Crystal record: Co3NiSiPb (P3m1)

This crystal was derived from Co3NiSiGe (P3m1; itself made from Co2Ge by substitution) by replacing Ge by Pb.

How was it computed?
We optimised the atoms and lattice with plane-wave PBEsol in GPAW, keeping the symmetry. We then ran LDA (VASP) on the result.

Computing times, on virtual CPUs of a shared server
Method | k-points | One run
PBEsol (GPAW) | 11×11×8 | 4.4 min on 8 CPUs
LDA (VASP) | 11×11×8 | not given
One run is the wall time to compute the 6-atom cell from scratch, at fixed geometry with those k-points, plus any analysis of its bands, orbitals and charges, which differs between methods.

The density of states is a broadened average over interpolated bands, and can be 20% or more from the value at the Fermi level itself. The spins were started parallel, and another order may lie lower.

Where are the atoms?
Trigonal, P3m1 (No. 156), with a = 3.935 Å, c = 5.707 Å
Si 1b (1/3, 2/3, 0.293)
Co 1c (2/3, 1/3, 0.191), 1a (0, 0, 0.421), 1b (1/3, 2/3, 0.908)
Ni 1a (0, 0, 0.005)
Pb 1c (2/3, 1/3, 0.682)

What does the calculation predict?
Property | PBEsol | LDA
Formation energy (eV/atom) | 0.048 | n/a
Spin moment per atom (μB) | 0.37 | 0.14
Volume per atom (Å³) | 12.76 | n/a
Density of states at E_F (states/eV per atom) | 1.21 | 1.27

It has no band gap in PBEsol, and the states at the Fermi level are mainly Co d. The machine-learned potential SevenNet-0 has no result, as it relaxes the crystal to another structure.

What is known of its stability?
In PBEsol it is unstable against its elements.